Relaxed structures: BiInSb2Te6

In BiInSb2Te6, every Te atom was replaced by S or Se. Each began in the structure of BiInSb2Te6, and the atoms and the lattice relaxed within its symmetry.

BiInSb2Te6 (R3m), relaxed in r2SCAN+D3(BJ) (our DFT code):
{"group": "R3m", "cell": {"a": 4.306, "c": 61.505}, "sites": [["Bi", "3a", 0, 0, 0.8009], ["In", "3a", 0, 0, 0.6984], ["Sb", "3a", 0, 0, 0.2], ["Sb", "3a", 0, 0, 0.3019], ["Te", "3a", 0, 0, 0.0004], ["Te", "3a", 0, 0, 0.1057], ["Te", "3a", 0, 0, 0.3889], ["Te", "3a", 0, 0, 0.5017], ["Te", "3a", 0, 0, 0.6081], ["Te", "3a", 0, 0, 0.8941]]}

BiInSb2Te6 (R3m), relaxed in rVV10 (our DFT code):
{"group": "R3m", "cell": {"a": 4.414, "c": 60.806}, "sites": [["Bi", "3a", 0, 0, 0.7997], ["In", "3a", 0, 0, 0.6996], ["Sb", "3a", 0, 0, 0.2007], ["Sb", "3a", 0, 0, 0.3011], ["Te", "3a", 0, 0, 0.0006], ["Te", "3a", 0, 0, 0.1039], ["Te", "3a", 0, 0, 0.391], ["Te", "3a", 0, 0, 0.5014], ["Te", "3a", 0, 0, 0.6065], ["Te", "3a", 0, 0, 0.8955]]}

BiInSb2Te6 (R3m), relaxed in LDA (VASP):
{"group": "R3m", "cell": {"a": 4.278, "c": 58.467}, "sites": [["Bi", "3a", 0, 0, 0.2006], ["In", "3a", 0, 0, 0.3005], ["Sb", "3a", 0, 0, 0.6988], ["Sb", "3a", 0, 0, 0.7991], ["Te", "3a", 0, 0, 0.1033], ["Te", "3a", 0, 0, 0.3943], ["Te", "3a", 0, 0, 0.4985], ["Te", "3a", 0, 0, 0.6084], ["Te", "3a", 0, 0, 0.8974], ["Te", "3a", 0, 0, 0.9992]]}

BiInSb2S6 (R3m), relaxed in rVV10 (our DFT code):
{"group": "R3m", "cell": {"a": 3.98, "c": 54.772}, "sites": [["Bi", "3a", 0, 0, 0.7988], ["In", "3a", 0, 0, 0.7001], ["S", "3a", 0, 0, 0.0016], ["S", "3a", 0, 0, 0.1046], ["S", "3a", 0, 0, 0.3886], ["S", "3a", 0, 0, 0.501], ["S", "3a", 0, 0, 0.6089], ["S", "3a", 0, 0, 0.8939], ["Sb", "3a", 0, 0, 0.201], ["Sb", "3a", 0, 0, 0.3014]]}

BiInSb2S6 (R3m), relaxed in LDA (VASP):
{"group": "R3m", "cell": {"a": 3.87, "c": 52.889}, "sites": [["Bi", "3a", 0, 0, 0.7989], ["In", "3a", 0, 0, 0.6997], ["S", "3a", 0, 0, 0.0013], ["S", "3a", 0, 0, 0.1039], ["S", "3a", 0, 0, 0.3887], ["S", "3a", 0, 0, 0.5015], ["S", "3a", 0, 0, 0.6081], ["S", "3a", 0, 0, 0.8951], ["Sb", "3a", 0, 0, 0.2013], ["Sb", "3a", 0, 0, 0.3014]]}

BiInSb2Se6 (R3m), relaxed in rVV10 (our DFT code):
{"group": "R3m", "cell": {"a": 4.142, "c": 56.91}, "sites": [["Bi", "3a", 0, 0, 0.2009], ["In", "3a", 0, 0, 0.3001], ["Sb", "3a", 0, 0, 0.699], ["Sb", "3a", 0, 0, 0.7989], ["Se", "3a", 0, 0, 0.1048], ["Se", "3a", 0, 0, 0.3928], ["Se", "3a", 0, 0, 0.4987], ["Se", "3a", 0, 0, 0.61], ["Se", "3a", 0, 0, 0.8961], ["Se", "3a", 0, 0, 0.9987]]}

BiInSb2Se6 (R3m), relaxed in LDA (VASP):
{"group": "R3m", "cell": {"a": 4.017, "c": 54.777}, "sites": [["Bi", "3a", 0, 0, 0.799], ["In", "3a", 0, 0, 0.6997], ["Sb", "3a", 0, 0, 0.2014], ["Sb", "3a", 0, 0, 0.301], ["Se", "3a", 0, 0, 0.0012], ["Se", "3a", 0, 0, 0.103], ["Se", "3a", 0, 0, 0.3903], ["Se", "3a", 0, 0, 0.5016], ["Se", "3a", 0, 0, 0.6064], ["Se", "3a", 0, 0, 0.8964]]}
